Relaxed structures from a DFT study of interstitial Ag in ZrO2 (Pca21)

They can include metastable forms and reference structures, such as a clean host or a free molecule. Learned potentials proposed many of the starting structures, and made any amorphous part.

A periodic cell (AgO128Zr64, charge -3), relaxed in r2SCAN:
193
Lattice="0 10.1442 10.1948 0 10.1442 -10.1948 -10.5722 10.1442 0" pbc="T T T"
O -1.223 10.358 -8.95
O -3.864 15.011 -8.926
O -6.51 15.42 -8.939
O -9.168 20.146 -8.879
O -7.266 18.083 -8.354
O -1.905 13.034 -8.277
Zr -0.187 8.961 -7.671
Zr -2.813 11.307 -7.684
Zr -5.449 14.035 -7.694
Zr -8.102 16.396 -7.668
O -1.452 10.321 -6.396
O -4.084 15.039 -6.398
O -6.709 15.412 -6.408
O -9.397 19.993 -6.288
O -0.727 7.935 -5.843
O -3.318 12.321 -5.806
O -5.969 13.053 -5.843
O -8.633 17.377 -5.802
O -3.352 17.38 -5.812
O -6.017 18.102 -5.836
O -0.664 13.183 -5.595
Zr -5.13 11.324 -5.159
Zr -7.781 14.041 -5.167
Zr -2.488 8.953 -5.136
Zr -2.506 14.063 -5.106
Zr -10.404 16.4 -5.121
Zr -5.139 16.419 -5.131
Zr -7.764 19.16 -5.15
Zr -10.445 21.507 -5.031
O -8.49 22.197 -5.04
O -3.898 9.935 -3.9
O -6.53 10.335 -3.914
O -6.538 15.435 -3.865
O -3.912 20.075 -3.855
O -6.524 20.505 -3.895
O -1.201 5.238 -3.823
O -1.292 10.294 -3.833
O -9.141 15.016 -3.845
O -3.896 15.033 -3.838
O -1.282 15.448 -3.807
O -9.226 19.994 -3.787
O -9.213 25.152 -3.802
O -7.229 13.024 -3.41
O -1.943 7.924 -3.296
O -4.6 12.279 -3.279
O -9.899 17.362 -3.254
O -4.601 17.404 -3.277
O -7.233 18.123 -3.285
O -1.999 13.055 -3.235
O -1.965 18.118 -3.245
O -10.033 22.382 -2.99
O -7.331 23.308 -2.974
Zr -5.512 8.905 -2.66
Zr -8.106 11.345 -2.662
Zr -0.17 8.944 -2.556
Zr -2.788 11.293 -2.636
Zr -5.477 14.048 -2.649
Zr -8.108 16.423 -2.583
Zr -2.843 16.411 -2.554
Zr -5.471 19.146 -2.604
Zr -8.149 21.486 -2.641
Zr -0.134 3.871 -2.538
Zr -2.784 6.24 -2.519
Zr -0.214 14.047 -2.536
O -4.001 9.796 -1.397
O -6.738 10.288 -1.426
O -1.41 5.255 -1.263
O -1.425 10.35 -1.286
O -4.104 15.018 -1.28
O -9.365 15.054 -1.291
O -6.72 15.404 -1.302
O -1.453 15.41 -1.273
O -9.341 20.083 -1.281
O -4.045 20.067 -1.305
O -6.71 20.493 -1.339
O -9.373 25.163 -1.272
O -8.682 12.384 -0.951
O -6.06 12.977 -1.01
O -6.042 7.879 -0.858
O -3.38 12.321 -0.768
O -0.707 2.879 -0.725
O -3.325 7.23 -0.687
O -0.712 7.96 -0.706
O -8.637 17.414 -0.741
O -3.362 17.375 -0.69
O -5.988 18.098 -0.726
O -0.708 18.103 -0.722
O -8.64 27.521 -0.696
O -0.734 13.076 -0.632
O -8.605 22.424 -0.631
O -3.291 22.419 -0.64
O -5.94 23.216 -0.623
Zr -5.122 11.242 -0.417
Zr -5.13 6.252 -0.05
Zr -10.361 11.322 -0.057
Zr -7.755 14.001 -0.078
Zr -5.109 21.473 -0.056
Zr -2.455 3.871 0.004
Zr -7.779 8.956 0.018
Zr -2.474 8.987 0.013
Zr -2.531 14.036 -0.015
Zr -10.407 16.38 0.005
Zr -5.163 16.372 0.01
Zr -7.761 19.118 -0.049
Zr -2.484 19.109 -0.043
Zr -10.404 21.477 -0.046
Zr -7.759 24.16 -0.038
Zr -10.419 26.536 -0.011
O -6.201 9.954 0.947
O -3.767 10.216 1.203
O -3.877 20.069 1.242
O -6.502 20.477 1.221
O -1.227 5.262 1.28
O -1.157 10.314 1.259
O -3.907 14.987 1.304
O -9.129 15.054 1.255
O -6.556 15.33 1.283
O -1.257 15.403 1.264
O -9.133 20.091 1.252
O -9.167 25.162 1.257
O -9.741 12.533 1.53
Ag -6.44 12.099 1.552
O -4.57 7.293 1.775
O -1.96 7.983 1.85
O -9.87 17.406 1.813
O -4.607 17.363 1.846
O -7.227 18.089 1.828
O -1.959 18.107 1.816
O -4.586 22.45 1.843
O -9.913 22.462 1.844
O -7.247 23.204 1.849
O -9.899 27.537 1.825
O -2.045 13.042 1.852
Zr -2.801 6.241 2.516
Zr -5.423 8.969 2.537
Zr -0.146 8.958 2.516
Zr -0.186 14.036 2.519
Zr -8.115 16.37 2.539
Zr -2.809 16.381 2.532
Zr -5.459 19.102 2.509
Zr -8.102 21.479 2.491
Zr -0.137 3.838 2.649
Zr -2.788 11.34 2.647
Zr -5.537 14.159 2.812
Zr -8.575 11.528 2.916
O -4.647 12.254 2.936
O -7.591 13.371 3.173
O -6.72 10.362 3.718
O -6.713 20.495 3.75
O -1.449 5.294 3.825
O -3.993 9.855 3.805
O -1.39 10.319 3.804
O -1.404 15.413 3.817
O -9.347 20.104 3.784
O -4.072 20.11 3.769
O -9.367 25.158 3.795
O -3.981 15.027 3.88
O -9.388 15.105 3.859
O -6.626 15.62 3.884
O -0.701 13.036 4.342
O -3.362 17.41 4.347
O -8.634 22.462 4.343
O -0.714 7.971 4.385
O -8.667 17.436 4.359
O -5.949 18.182 4.425
O -3.116 12.152 4.833
Zr -5.076 11.405 5.033
O -5.789 13.326 5.014
Zr -7.775 19.113 5.028
Zr -10.419 21.464 5.041
Zr -2.493 8.957 5.079
Zr -10.442 16.412 5.11
Zr -5.104 16.429 5.129
Zr -7.757 14.01 5.173
Zr -2.447 14.034 5.157
O -1.23 10.33 6.346
O -9.175 20.087 6.329
O -3.855 15.038 6.4
O -6.567 15.48 6.403
O -9.901 22.472 6.837
O -4.565 17.379 6.939
O -7.27 18.096 6.862
O -9.888 17.394 6.951
O -4.637 12.228 7.14
O -1.949 13.095 7.05
Zr -0.173 8.97 7.624
Zr -2.816 11.33 7.59
Zr -5.473 14.016 7.602
Zr -8.102 16.385 7.648
O -1.413 10.332 8.883
O -4.061 14.999 8.919
O -6.706 15.395 8.918
O -9.333 20.08 8.899

A periodic cell (AgO128Zr64, charge -2, atomic moments summing to 0.8 μB), relaxed in r2SCAN:
193
Lattice="0 10.1442 10.1948 0 10.1442 -10.1948 -10.5722 10.1442 0" pbc="T T T"
O -1.304 10.287 -8.87
O -3.865 15.026 -8.931
O -6.503 15.411 -8.94
O -9.285 19.849 -8.811
O -1.977 13.036 -8.32
O -7.216 18.057 -8.347
Zr -5.443 14.041 -7.694
Zr -0.2 8.902 -7.598
Zr -2.832 11.317 -7.622
Zr -8.106 16.391 -7.647
O -4.067 15.026 -6.38
O -6.703 15.399 -6.386
O -1.443 10.315 -6.337
O -9.361 20.079 -6.311
O -5.975 13.015 -5.937
O -0.716 7.924 -5.76
O -3.351 12.328 -5.794
O -8.626 17.389 -5.806
O -3.361 17.409 -5.837
O -5.994 18.089 -5.789
O -0.716 13.055 -5.739
O -8.636 22.468 -5.707
Zr -2.492 8.95 -5.072
Zr -5.156 11.363 -5.084
Zr -7.75 14.017 -5.144
Zr -2.49 14.029 -5.088
Zr -10.403 16.36 -5.071
Zr -5.129 16.379 -5.097
Zr -7.772 19.108 -5.101
Zr -10.409 21.477 -5.088
O -6.499 10.275 -3.869
O -1.156 5.226 -3.786
O -3.861 9.957 -3.81
O -1.217 10.334 -3.806
O -9.08 15.013 -3.793
O -3.866 15.032 -3.825
O -6.503 15.392 -3.831
O -1.222 15.409 -3.815
O -9.143 20.106 -3.803
O -3.864 20.092 -3.815
O -6.5 20.49 -3.812
O -9.138 25.175 -3.808
O -7.037 12.888 -3.541
O -4.535 12.334 -3.255
O -9.845 17.433 -3.294
O -4.579 17.404 -3.272
O -7.212 18.131 -3.26
O -1.942 18.098 -3.275
O -1.929 7.952 -3.247
O -1.939 13.045 -3.241
O -9.884 22.465 -3.226
O -7.226 23.192 -3.241
Zr -8.139 11.36 -2.748
Zr -5.452 8.951 -2.561
Zr -0.143 8.974 -2.559
Zr -2.789 11.325 -2.56
Zr -8.094 16.445 -2.558
Zr -2.8 16.394 -2.562
Zr -5.44 19.114 -2.551
Zr -8.088 21.484 -2.554
Zr -2.755 6.22 -2.537
Zr -5.461 14.022 -2.546
Zr -0.153 14.041 -2.549
Zr -10.541 13.908 -2.423
O -8.721 13.013 -1.595
O -4.033 9.932 -1.267
O -1.409 10.347 -1.27
O -6.656 10.37 -1.346
O -4.034 15.022 -1.288
O -1.409 15.426 -1.272
O -6.653 15.491 -1.313
O -9.35 20.123 -1.279
O -4.066 20.1 -1.267
O -6.701 20.496 -1.277
O -9.35 25.178 -1.264
O -1.424 5.217 -1.24
O -9.409 15.276 -1.248
O -6.002 7.952 -0.75
O -3.33 7.247 -0.715
O -0.705 7.984 -0.737
O -3.326 12.32 -0.711
O -5.956 13.089 -0.704
O -0.699 13.052 -0.716
O -3.346 17.399 -0.74
O -8.627 17.484 -0.712
O -5.963 18.134 -0.698
O -0.709 18.115 -0.708
O -8.625 22.481 -0.716
O -3.32 22.467 -0.717
O -5.974 23.183 -0.726
O -8.671 27.579 -0.738
O -0.631 2.868 -0.578
Zr -2.475 3.878 0.009
Zr -5.124 6.265 -0.028
Zr -7.763 8.981 0.046
Zr -2.476 8.968 -0.015
Zr -5.045 11.318 0.002
Ag -7.878 11.746 0.049
Zr -2.477 14.053 -0.019
Zr -7.817 14.284 0.01
Zr -5.102 16.409 -0.02
Zr -10.464 16.46 0.044
Zr -7.754 19.13 -0.002
Zr -2.502 19.091 0.001
Zr -10.408 21.482 -0.017
Zr -5.114 21.478 -0.013
Zr -7.762 24.188 -0.021
Zr -10.405 26.56 0.006
Zr -10.487 11.242 0.147
O -1.249 5.259 1.304
O -3.799 9.971 1.29
O -6.376 10.208 1.3
O -1.203 10.332 1.269
O -9.232 15.015 1.325
O -3.878 15.024 1.267
O -1.238 15.387 1.27
O -6.519 15.494 1.284
O -9.147 20.111 1.251
O -3.88 20.088 1.287
O -6.489 20.492 1.27
O -9.145 25.146 1.272
O -4.561 7.254 1.805
O -1.917 7.93 1.796
O -1.947 13.026 1.796
O -9.851 17.417 1.845
O -4.571 17.406 1.821
O -1.946 18.054 1.819
O -9.872 22.472 1.812
O -4.57 22.477 1.803
O -7.214 23.176 1.784
O -4.599 12.325 1.851
O -7.239 18.132 1.866
O -9.917 27.445 1.891
O -10.03 12.201 2.077
O -7.28 13.201 2.147
Zr -2.804 6.239 2.536
Zr -0.167 8.96 2.524
Zr -0.164 14.03 2.527
Zr -5.447 19.104 2.54
Zr -8.075 21.475 2.509
Zr -0.188 3.872 2.588
Zr -5.413 8.92 2.587
Zr -8.151 11.321 2.606
Zr -2.796 11.353 2.559
Zr -5.476 14.042 2.569
Zr -8.092 16.4 2.564
Zr -2.816 16.367 2.553
O -1.432 5.258 3.842
O -4.06 9.958 3.836
O -6.701 10.331 3.842
O -1.44 10.292 3.799
O -4.049 15.024 3.844
O -1.418 15.389 3.839
O -9.336 20.065 3.771
O -4.095 20.119 3.843
O -6.714 20.476 3.805
O -9.36 25.143 3.838
O -9.353 15.022 3.852
O -6.682 15.456 3.853
O -0.743 12.981 4.288
O -8.632 22.466 4.289
O -0.712 7.945 4.366
O -3.328 12.322 4.411
O -8.637 17.385 4.386
O -3.348 17.412 4.367
O -5.973 18.096 4.372
O -5.939 13.071 4.475
Zr -10.426 21.43 4.982
Zr -2.485 8.949 5.099
Zr -5.12 11.329 5.103
Zr -7.744 14.046 5.087
Zr -2.428 14.02 5.143
Zr -10.41 16.399 5.104
Zr -5.104 16.396 5.109
Zr -7.745 19.084 5.053
O -9.165 20.055 6.305
O -1.217 10.323 6.353
O -3.828 15.019 6.387
O -6.487 15.405 6.384
O -9.883 22.458 6.646
O -4.56 12.325 6.948
O -9.879 17.406 6.928
O -4.551 17.393 6.934
O -7.213 18.078 6.893
O -1.866 13.012 6.984
Zr -0.157 8.979 7.642
Zr -2.785 11.327 7.635
Zr -5.439 14.033 7.635
Zr -8.097 16.416 7.652
O -1.453 10.312 8.931
O -4.066 15.026 8.923
O -6.705 15.413 8.914
O -9.398 20.202 8.866

A periodic cell (AgO128Zr64, atomic moments summing to 0.8 μB), relaxed in r2SCAN:
193
Lattice="0 10.1442 10.1948 0 10.1442 -10.1948 -10.5722 10.1442 0" pbc="T T T"
O -1.257 10.316 -8.906
O -3.876 15.032 -8.916
O -6.508 15.401 -8.933
O -9.204 19.947 -8.826
O -7.213 18.049 -8.372
O -1.972 13.038 -8.337
Zr -5.453 14.032 -7.67
Zr -0.182 8.92 -7.629
Zr -2.82 11.323 -7.636
Zr -8.106 16.376 -7.644
O -1.444 10.315 -6.357
O -4.072 15.026 -6.371
O -6.716 15.392 -6.377
O -9.39 20.102 -6.306
O -5.988 13.018 -5.871
O -0.719 7.928 -5.8
O -3.356 12.325 -5.805
O -0.724 13.037 -5.797
O -8.637 17.396 -5.816
O -3.363 17.41 -5.834
O -6.005 18.084 -5.805
O -8.671 22.483 -5.735
Zr -2.491 8.942 -5.097
Zr -5.139 11.335 -5.109
Zr -7.769 14.016 -5.122
Zr -2.493 14.029 -5.1
Zr -10.42 16.368 -5.083
Zr -5.132 16.384 -5.1
Zr -7.778 19.091 -5.081
Zr -10.447 21.484 -5.065
O -6.514 10.305 -3.864
O -1.168 5.221 -3.79
O -3.87 9.95 -3.824
O -1.234 10.325 -3.814
O -9.106 15.017 -3.794
O -3.87 15.02 -3.82
O -6.5 15.396 -3.827
O -1.229 15.402 -3.816
O -9.149 20.111 -3.802
O -3.861 20.096 -3.816
O -6.499 20.488 -3.814
O -9.147 25.167 -3.819
O -7.139 12.967 -3.396
O -1.927 7.944 -3.268
O -4.567 12.325 -3.262
O -1.935 13.024 -3.274
O -9.849 17.438 -3.3
O -4.577 17.406 -3.273
O -7.211 18.128 -3.265
O -1.931 18.098 -3.268
O -7.227 23.185 -3.267
O -9.89 22.466 -3.229
Zr -8.143 11.332 -2.703
Zr -5.456 8.946 -2.576
Zr -0.151 8.979 -2.56
Zr -2.795 11.317 -2.578
Zr -5.451 14.019 -2.562
Zr -2.808 16.396 -2.564
Zr -8.111 16.45 -2.582
Zr -5.437 19.12 -2.552
Zr -8.088 21.483 -2.552
Zr -0.048 3.78 -2.451
Zr -2.773 6.232 -2.546
Zr -0.163 14.039 -2.545
O -4.036 9.925 -1.278
O -6.695 10.321 -1.331
O -1.417 10.352 -1.277
O -8.866 12.815 -1.308
O -4.067 15.025 -1.279
O -9.395 15.221 -1.263
O -1.427 15.42 -1.27
O -6.696 15.47 -1.314
O -9.35 20.114 -1.275
O -4.065 20.098 -1.267
O -6.704 20.491 -1.277
O -9.358 25.181 -1.271
O -1.434 5.241 -1.246
O -6.004 7.934 -0.753
O -3.337 7.248 -0.72
O -0.703 7.986 -0.742
O -3.335 12.335 -0.742
O -6.01 13.06 -0.686
O -0.708 13.05 -0.717
O -3.339 17.402 -0.734
O -8.627 17.452 -0.707
O -5.973 18.125 -0.709
O -0.696 18.114 -0.709
O -8.633 22.481 -0.721
O -3.356 22.474 -0.728
O -5.991 23.176 -0.733
O -8.656 27.554 -0.735
O -0.745 2.87 -0.646
Zr -2.506 3.889 0.005
Zr -5.123 6.249 -0.018
Zr -7.757 8.896 0.024
Zr -2.469 8.958 -0.015
Zr -4.989 11.305 -0.006
Zr -2.48 14.055 -0.01
Zr -7.812 14.298 -0.042
Zr -5.097 16.428 -0.014
Zr -10.465 16.458 0.027
Zr -7.762 19.127 -0.005
Zr -2.491 19.101 -0.001
Zr -10.41 21.48 -0.014
Zr -5.122 21.477 -0.011
Zr -7.766 24.18 -0.016
Zr -10.423 26.542 0.003
Zr -10.469 11.307 0.074
Ag -7.729 11.719 0.173
O -1.24 5.261 1.296
O -3.794 9.979 1.279
O -6.384 10.215 1.269
O -1.2 10.333 1.273
O -3.878 15.031 1.271
O -9.184 15.055 1.282
O -1.237 15.397 1.274
O -6.53 15.472 1.254
O -9.147 20.107 1.26
O -3.867 20.096 1.279
O -6.494 20.484 1.269
O -9.153 25.152 1.272
O -4.563 7.266 1.804
O -1.915 7.931 1.795
O -4.577 12.331 1.822
O -1.944 13.027 1.794
O -9.861 17.414 1.845
O -4.573 17.406 1.816
O -1.942 18.077 1.819
O -9.87 22.472 1.817
O -4.581 22.474 1.816
O -7.219 23.171 1.799
O -9.952 12.29 1.914
O -7.234 18.126 1.856
O -9.894 27.485 1.854
O -7.275 13.137 2.005
Zr -2.808 6.249 2.541
Zr -0.165 8.963 2.531
Zr -5.471 14.034 2.541
Zr -0.167 14.024 2.53
Zr -5.445 19.111 2.535
Zr -8.081 21.472 2.517
Zr -0.189 3.891 2.566
Zr -5.417 8.925 2.581
Zr -2.786 11.349 2.563
Zr -8.093 16.423 2.57
Zr -2.813 16.379 2.552
Zr -8.164 11.31 2.7
O -1.434 5.26 3.837
O -4.069 9.963 3.832
O -6.718 10.312 3.846
O -1.437 10.298 3.81
O -9.357 15.026 3.83
O -4.064 15.018 3.833
O -6.692 15.431 3.827
O -1.427 15.39 3.839
O -9.339 20.071 3.791
O -4.083 20.103 3.829
O -6.707 20.474 3.804
O -9.368 25.148 3.837
O -0.745 12.983 4.297
O -8.631 22.461 4.318
O -0.711 7.946 4.371
O -3.341 12.326 4.398
O -5.985 13.033 4.403
O -8.637 17.385 4.394
O -3.356 17.402 4.361
O -5.985 18.092 4.366
Zr -10.428 21.441 5.009
Zr -2.484 8.949 5.102
Zr -5.12 11.331 5.102
Zr -2.45 14.022 5.127
Zr -7.751 14.055 5.087
Zr -10.42 16.399 5.102
Zr -5.108 16.393 5.095
Zr -7.75 19.09 5.058
O -9.166 20.06 6.334
O -1.216 10.325 6.362
O -3.84 15.022 6.381
O -6.499 15.402 6.369
O -9.872 22.474 6.699
O -4.567 12.333 6.927
O -9.876 17.399 6.937
O -4.564 17.396 6.92
O -7.218 18.085 6.899
O -1.891 13.013 6.962
Zr -0.16 8.97 7.648
Zr -2.798 11.326 7.641
Zr -5.448 14.029 7.638
Zr -8.095 16.396 7.631
O -1.438 10.319 8.926
O -4.075 15.024 8.922
O -6.715 15.406 8.911
O -9.356 20.193 8.916

A periodic cell (AgO128Zr64, charge +2, atomic moments summing to 0.9 μB), relaxed in r2SCAN:
193
Lattice="0 10.1442 10.1948 0 10.1442 -10.1948 -10.5722 10.1442 0" pbc="T T T"
O -1.213 10.32 -8.891
O -3.856 15.036 -8.911
O -6.493 15.406 -8.916
O -9.09 20.101 -8.831
O -1.929 13.017 -8.386
O -7.187 18.055 -8.36
Zr -0.16 8.941 -7.626
Zr -2.809 11.336 -7.626
Zr -5.442 14.032 -7.646
Zr -8.089 16.364 -7.636
O -4.062 15.035 -6.364
O -6.707 15.401 -6.359
O -1.454 10.323 -6.341
O -9.422 20.133 -6.283
O -0.718 7.938 -5.828
O -3.36 12.335 -5.809
O -5.99 13.028 -5.821
O -0.728 13.026 -5.838
O -8.646 17.417 -5.833
O -3.36 17.421 -5.831
O -5.995 18.089 -5.802
O -8.707 22.509 -5.692
Zr -2.495 8.941 -5.097
Zr -5.126 11.33 -5.099
Zr -7.758 14.026 -5.095
Zr -2.485 14.038 -5.102
Zr -10.413 16.39 -5.102
Zr -5.121 16.388 -5.088
Zr -7.776 19.082 -5.057
Zr -10.496 21.496 -5.016
O -1.204 5.255 -3.812
O -3.873 9.945 -3.822
O -6.519 10.326 -3.825
O -1.239 10.305 -3.796
O -9.144 15.027 -3.816
O -3.863 15.021 -3.815
O -6.504 15.401 -3.814
O -1.226 15.4 -3.813
O -9.148 20.111 -3.787
O -3.855 20.106 -3.809
O -6.497 20.484 -3.816
O -9.151 25.168 -3.815
O -1.919 7.945 -3.268
O -7.195 13.015 -3.282
O -1.907 12.999 -3.306
O -9.846 17.427 -3.296
O -4.567 17.409 -3.266
O -7.205 18.117 -3.262
O -1.923 18.106 -3.256
O -7.214 23.182 -3.278
O -4.564 12.321 -3.248
O -9.888 22.46 -3.203
Zr -8.127 11.314 -2.671
Zr -5.45 8.939 -2.56
Zr -2.776 11.306 -2.586
Zr -8.101 16.433 -2.584
Zr -2.802 16.4 -2.561
Zr -0.155 3.889 -2.55
Zr -2.79 6.257 -2.546
Zr -0.139 8.967 -2.538
Zr -5.428 14.023 -2.548
Zr -0.156 14.039 -2.532
Zr -5.427 19.123 -2.541
Zr -8.079 21.482 -2.538
O -1.415 5.263 -1.264
O -4.023 9.93 -1.277
O -6.756 10.32 -1.299
O -1.402 10.347 -1.261
O -4.042 15.036 -1.27
O -9.354 15.106 -1.279
O -1.408 15.428 -1.267
O -6.672 15.488 -1.296
O -9.337 20.103 -1.253
O -4.059 20.11 -1.263
O -6.697 20.49 -1.269
O -9.342 25.177 -1.269
O -8.767 12.595 -0.898
O -3.268 12.355 -0.762
O -8.65 27.536 -0.756
O -0.732 2.876 -0.738
O -3.338 7.258 -0.722
O -6 7.933 -0.744
O -0.684 7.969 -0.727
O -5.951 13.08 -0.679
O -0.682 13.064 -0.697
O -8.616 17.415 -0.715
O -3.326 17.409 -0.726
O -5.964 18.131 -0.701
O -0.687 18.119 -0.701
O -8.615 22.478 -0.707
O -3.354 22.492 -0.732
O -5.984 23.18 -0.723
Zr -2.489 3.897 -0.002
Zr -5.106 6.241 -0.007
Zr -2.438 8.946 0.004
Zr -10.503 11.333 0.029
Zr -4.864 11.345 -0.003
Zr -2.449 14.078 0.006
Zr -7.767 14.298 -0.039
Zr -10.423 16.433 0.013
Zr -5.08 16.44 -0.007
Zr -7.755 19.122 0.001
Zr -2.484 19.104 0.012
Zr -10.392 21.484 0.003
Zr -5.116 21.48 0.002
Zr -7.757 24.179 -0.002
Zr -10.417 26.536 -0.003
Zr -7.761 8.805 0.058
Ag -7.51 11.575 0.284
O -6.299 10.222 1.233
O -1.214 5.26 1.284
O -3.74 9.998 1.292
O -1.163 10.334 1.298
O -3.851 15.045 1.285
O -9.143 15.072 1.28
O -6.498 15.431 1.274
O -1.211 15.416 1.284
O -9.12 20.112 1.286
O -3.845 20.112 1.288
O -6.488 20.488 1.282
O -9.147 25.176 1.277
O -4.547 7.279 1.803
O -1.901 7.941 1.816
O -9.883 12.341 1.837
O -4.533 12.36 1.809
O -1.92 13.037 1.814
O -9.85 17.42 1.834
O -4.557 17.42 1.823
O -7.214 18.114 1.842
O -1.92 18.096 1.835
O -9.848 22.482 1.841
O -4.571 22.484 1.831
O -7.214 23.183 1.832
O -9.83 27.569 1.799
O -7.292 13.042 1.867
Zr -2.793 6.259 2.548
Zr -5.429 14.044 2.539
Zr -0.152 14.026 2.544
Zr -5.438 19.12 2.54
Zr -8.075 21.479 2.548
Zr -0.174 3.904 2.553
Zr -5.397 8.92 2.6
Zr -0.14 8.967 2.553
Zr -2.744 11.35 2.587
Zr -8.088 16.44 2.576
Zr -2.795 16.404 2.555
Zr -8.206 11.363 2.835
O -1.422 5.264 3.832
O -4.069 9.973 3.84
O -6.741 10.297 3.836
O -1.418 10.316 3.85
O -9.347 15.026 3.833
O -4.073 15.014 3.827
O -6.69 15.41 3.821
O -1.422 15.398 3.835
O -9.341 20.096 3.83
O -4.077 20.1 3.835
O -6.7 20.477 3.828
O -9.351 25.167 3.831
O -6.044 12.988 4.32
O -0.726 13.006 4.347
O -0.706 7.951 4.385
O -3.36 12.345 4.387
O -8.637 17.394 4.393
O -3.355 17.392 4.374
O -5.993 18.093 4.366
O -8.629 22.463 4.395
Zr -2.473 8.951 5.119
Zr -5.12 11.333 5.108
Zr -2.477 14.036 5.106
Zr -7.744 14.089 5.114
Zr -10.422 16.402 5.107
Zr -5.115 16.402 5.09
Zr -7.752 19.097 5.077
Zr -10.422 21.464 5.076
O -1.21 10.337 6.398
O -3.856 15.038 6.378
O -6.503 15.403 6.367
O -9.16 20.072 6.364
O -4.57 12.343 6.912
O -1.921 13.034 6.924
O -9.866 17.404 6.938
O -4.571 17.411 6.917
O -7.211 18.09 6.908
O -9.865 22.486 6.872
Zr -2.801 11.336 7.647
Zr -8.088 16.389 7.625
Zr -0.156 8.964 7.669
Zr -5.441 14.031 7.653
O -4.06 15.03 8.926
O -6.705 15.409 8.918
O -1.444 10.338 8.951
O -9.37 20.199 8.955

A periodic cell (AgO64Zr32, charge +3), relaxed in HSE06:
97
Lattice="10.5722 0 0 5.2861 -10.1442 0 5.2861 0 -10.1948" pbc="T T T"
Zr 16.399 -8.883 -10.184
Zr 18.718 -6.191 -10.191
Zr 13.405 -1.238 -10.18
Zr 10.621 -8.968 -10.148
Zr 8.022 -1.388 -10.109
Ag 13.748 -8.769 -9.938
O 14.886 -10.023 -9
O 19.996 -10.01 -8.867
O 12.012 -5.2 -8.919
O 17.309 -5.236 -8.921
O 9.379 -4.889 -8.916
O 14.654 -4.936 -8.915
O 12.163 -0.111 -8.903
O 6.786 -0.177 -8.838
O 13.806 -7.384 -8.498
O 6.063 -2.843 -8.451
O 16.645 -7.904 -8.379
O 8.665 -7.291 -8.427
O 11.322 -2.828 -8.42
O 8.678 -2.244 -8.38
O 13.968 -2.25 -8.389
O 11.249 -7.954 -8.347
Zr 18.403 -8.94 -7.561
Zr 10.383 -6.27 -7.631
Zr 15.729 -6.263 -7.645
Zr 7.767 -3.919 -7.623
Zr 13.041 -3.87 -7.608
Zr 5.125 -1.237 -7.617
Zr 10.438 -1.232 -7.592
Zr 12.873 -8.942 -7.339
O 14.351 -10.039 -6.378
O 6.467 -5.277 -6.383
O 11.765 -5.269 -6.365
O 9.112 -4.93 -6.357
O 14.422 -4.925 -6.382
O 11.734 -0.172 -6.37
O 9.088 -10.016 -6.296
O 6.391 -0.162 -6.285
O 15.013 -7.366 -5.985
O 9.784 -7.329 -5.868
O 7.171 -2.885 -5.86
O 4.529 -2.255 -5.855
O 7.152 -7.95 -5.803
O 12.456 -2.889 -5.847
O 9.829 -2.244 -5.849
O 12.378 -7.93 -5.697
Zr 15.963 -8.973 -5.131
Zr 8.079 -6.281 -5.074
Zr 13.372 -6.227 -5.081
Zr 5.424 -3.911 -5.113
Zr 10.699 -3.918 -5.078
Zr 13.352 -1.252 -5.075
Zr 8.062 -1.243 -5.063
Zr 10.618 -8.964 -4.98
O 14.63 -9.985 -3.825
O 6.69 -5.255 -3.83
O 11.979 -5.279 -3.823
O 9.336 -4.93 -3.814
O 14.622 -4.913 -3.842
O 6.693 -0.209 -3.803
O 11.952 -0.221 -3.847
O 9.31 -10.017 -3.737
O 5.98 -7.941 -3.334
O 8.664 -7.329 -3.313
O 13.956 -7.292 -3.337
O 6.002 -2.869 -3.317
O 11.283 -2.885 -3.296
O 3.367 -2.243 -3.296
O 8.65 -2.212 -3.294
O 11.272 -7.991 -3.202
Zr 7.67 -8.992 -2.686
Zr 13.087 -8.996 -2.609
Zr 5.108 -6.259 -2.561
Zr 7.756 -3.881 -2.595
Zr 13.031 -3.922 -2.588
Zr 10.422 -6.287 -2.528
Zr 5.134 -1.255 -2.53
Zr 10.406 -1.197 -2.525
O 14.387 -9.979 -1.252
O 11.811 -5.262 -1.277
O 6.516 -5.223 -1.292
O 3.881 -4.873 -1.289
O 9.173 -4.815 -1.298
O 6.508 -0.197 -1.272
O 1.129 -0.086 -1.257
O 8.941 -9.961 -1.237
O 12.646 -7.906 -0.792
O 7.189 -7.777 -0.81
O 4.623 -7.253 -0.754
O 7.202 -2.877 -0.767
O 12.471 -2.909 -0.795
O 9.942 -7.205 -0.688
O 4.537 -2.192 -0.742
O 9.881 -2.199 -0.725
Zr 8.084 -5.996 -0.041
Zr 5.451 -3.861 -0.004
Zr 10.749 -3.904 -0.009
